Relaxed structures: Pt3Ni7

Films of Pt3Ni7 with (110) faces were cut to different thicknesses. Each has the bulk's composition, and bare surfaces. Indices refer to the conventional cell of the ordered crystal (Pmm2). On the cubic axes of the simpler crystal in which Ni and Pt aren't told apart, (110) is of the type {111}. The in-plane lattice was held at the bulk's, and all atoms relaxed.

The (110) surface of Pt3Ni7 (Pmm2), 4.2 Å film, spin-polarized, relaxed in r2SCAN:
20
Lattice="13.2346 0 0 0 4.3751 0 0 0 15.0894" pbc="T T F"
Pt 4.215 0.621 6.443
Pt 2.64 2.781 6.436
Pt 6.958 0.65 6.485
Ni 0.077 2.745 6.536
Ni 5.589 2.798 6.501
Ni 8.308 2.795 6.523
Ni 1.327 0.539 6.573
Ni 12.054 0.539 6.608
Ni 9.558 0.593 6.562
Ni 10.833 2.74 6.573
Ni 10.833 1.263 8.517
Ni 9.558 3.41 8.527
Ni 1.327 3.464 8.516
Ni 12.054 3.464 8.481
Ni 5.589 1.205 8.589
Ni 8.308 1.208 8.566
Ni 0.077 1.259 8.553
Pt 4.215 3.382 8.646
Pt 6.958 3.353 8.604
Pt 2.64 1.222 8.653

The (110) surface of Pt3Ni7 (Pmm2), 4.2 Å film, spin-polarized, relaxed in PBEsol:
20
Lattice="13.1526 0 0 0 4.3499 0 0 0 15.0894" pbc="T T F"
Pt 4.188 0.6 6.44
Pt 2.643 2.769 6.446
Ni 1.34 0.563 6.547
Pt 6.905 0.612 6.468
Ni 5.524 2.751 6.53
Ni 9.491 0.559 6.582
Ni 11.996 0.551 6.593
Ni 0.088 2.735 6.578
Ni 8.257 2.743 6.556
Ni 10.748 2.728 6.595
Ni 0.088 1.245 8.511
Ni 8.257 1.238 8.534
Ni 10.748 1.252 8.494
Ni 1.34 3.417 8.542
Ni 9.491 3.421 8.507
Ni 11.996 3.429 8.496
Pt 2.643 1.211 8.644
Ni 5.524 1.229 8.56
Pt 4.188 3.381 8.649
Pt 6.905 3.368 8.621

The (110) surface of Pt3Ni7 (Pmm2), 6.3 Å film, spin-polarized, relaxed in r2SCAN:
30
Lattice="13.2346 0 0 0 4.3751 0 0 0 17.1788" pbc="T T F"
Pt 4.234 0.603 6.421
Pt 2.605 2.775 6.421
Ni 5.569 2.775 6.436
Ni 1.293 0.556 6.513
Pt 6.982 0.622 6.458
Ni 8.361 2.742 6.528
Ni 9.575 0.541 6.608
Ni 12.044 0.517 6.621
Ni 0.055 2.728 6.599
Ni 10.827 2.708 6.625
Ni 0.051 1.21 8.589
Pt 2.617 1.21 8.589
Ni 5.594 1.21 8.589
Ni 8.342 1.21 8.589
Ni 10.816 1.21 8.589
Ni 1.303 3.398 8.589
Pt 4.249 3.398 8.589
Pt 6.99 3.398 8.589
Ni 9.571 3.398 8.589
Ni 12.057 3.398 8.589
Ni 9.575 1.88 10.571
Ni 12.044 1.903 10.558
Ni 0.055 4.068 10.58
Ni 10.827 4.087 10.554
Pt 6.982 1.799 10.721
Ni 1.293 1.865 10.666
Ni 5.569 4.02 10.743
Ni 8.361 4.054 10.651
Pt 4.234 1.817 10.758
Pt 2.605 4.021 10.758

The (110) surface of Pt3Ni7 (Pmm2), 6.3 Å film, spin-polarized, relaxed in PBEsol:
30
Lattice="13.1526 0 0 0 4.3499 0 0 0 17.1788" pbc="T T F"
Pt 4.196 0.591 6.416
Pt 2.619 2.753 6.424
Pt 6.928 0.595 6.463
Ni 5.55 2.74 6.495
Ni 1.293 0.536 6.551
Ni 9.509 0.518 6.62
Ni 11.975 0.5 6.639
Ni 0.062 2.694 6.617
Ni 8.292 2.711 6.559
Ni 10.753 2.676 6.642
Ni 0.054 1.203 8.589
Pt 2.624 1.203 8.589
Ni 5.546 1.203 8.589
Ni 8.28 1.203 8.589
Ni 10.745 1.203 8.589
Ni 1.301 3.378 8.589
Pt 4.198 3.378 8.589
Pt 6.935 3.378 8.589
Ni 9.514 3.378 8.589
Ni 11.986 3.378 8.589
Ni 11.975 1.907 10.539
Ni 10.753 4.081 10.537
Ni 1.293 1.871 10.628
Ni 9.509 1.888 10.559
Ni 8.292 4.045 10.62
Ni 0.062 4.063 10.562
Pt 6.928 1.812 10.716
Ni 5.55 4.017 10.683
Pt 4.196 1.816 10.763
Pt 2.619 4.004 10.754

The (110) surface of Pt3Ni7 (Pmm2), 8.4 Å film, spin-polarized, relaxed in r2SCAN:
40
Lattice="13.2346 0 0 0 4.3751 0 0 0 19.2682" pbc="T T F"
Pt 4.223 0.563 6.373
Pt 6.987 0.579 6.429
Pt 2.605 2.734 6.392
Ni 5.575 2.733 6.415
Ni 1.286 0.507 6.496
Ni 8.378 2.695 6.538
Ni 9.582 0.494 6.621
Ni 0.05 2.691 6.612
Ni 12.046 0.462 6.658
Ni 10.83 2.663 6.66
Ni 5.594 1.202 8.533
Ni 0.031 1.178 8.627
Pt 2.599 1.189 8.562
Ni 8.361 1.191 8.571
Ni 10.832 1.161 8.632
Ni 1.274 3.374 8.591
Pt 4.24 3.386 8.567
Pt 7.003 3.399 8.592
Ni 9.582 3.369 8.643
Ni 12.043 3.352 8.633
Ni 9.582 1.844 10.625
Ni 12.043 1.862 10.635
Ni 0.031 4.036 10.641
Ni 10.832 4.052 10.637
Ni 1.274 1.84 10.678
Pt 4.24 1.828 10.702
Pt 7.003 1.814 10.677
Pt 2.599 4.024 10.706
Ni 5.594 4.011 10.735
Ni 8.361 4.023 10.698
Ni 9.582 0.344 12.647
Ni 12.046 0.376 12.61
Ni 10.83 2.551 12.608
Ni 0.05 2.522 12.656
Ni 8.378 2.519 12.73
Ni 1.286 0.331 12.772
Pt 6.987 0.259 12.839
Pt 4.223 0.276 12.895
Pt 2.605 2.48 12.876
Ni 5.575 2.481 12.853

The (110) surface of Pt3Ni7 (Pmm2), 8.4 Å film, spin-polarized, relaxed in PBEsol:
40
Lattice="13.1526 0 0 0 4.3499 0 0 0 19.2682" pbc="T T F"
Pt 4.202 0.563 6.398
Pt 6.934 0.56 6.448
Pt 2.609 2.724 6.412
Ni 5.561 2.712 6.478
Ni 1.273 0.502 6.551
Ni 9.517 0.473 6.642
Ni 0.055 2.654 6.641
Ni 8.304 2.671 6.57
Ni 11.975 0.454 6.68
Ni 10.751 2.631 6.683
Ni 0.037 1.165 8.632
Pt 2.607 1.184 8.569
Ni 5.565 1.183 8.573
Ni 8.299 1.172 8.6
Ni 10.747 1.156 8.639
Ni 9.521 3.341 8.635
Ni 11.972 3.331 8.64
Ni 1.273 3.35 8.603
Pt 4.207 3.361 8.568
Pt 6.95 3.36 8.582
Ni 9.521 1.843 10.633
Ni 11.972 1.853 10.628
Ni 0.037 4.019 10.636
Ni 10.747 4.027 10.629
Ni 1.273 1.833 10.665
Pt 4.207 1.822 10.7
Pt 6.95 1.824 10.686
Pt 2.607 3.999 10.7
Ni 5.565 4.001 10.695
Ni 8.299 4.012 10.668
Ni 9.517 0.361 12.626
Ni 11.975 0.379 12.588
Ni 0.055 2.53 12.627
Ni 10.751 2.553 12.585
Ni 1.273 0.332 12.717
Ni 8.304 2.513 12.698
Pt 6.934 0.274 12.82
Ni 5.561 2.472 12.79
Pt 4.202 0.271 12.87
Pt 2.609 2.459 12.857
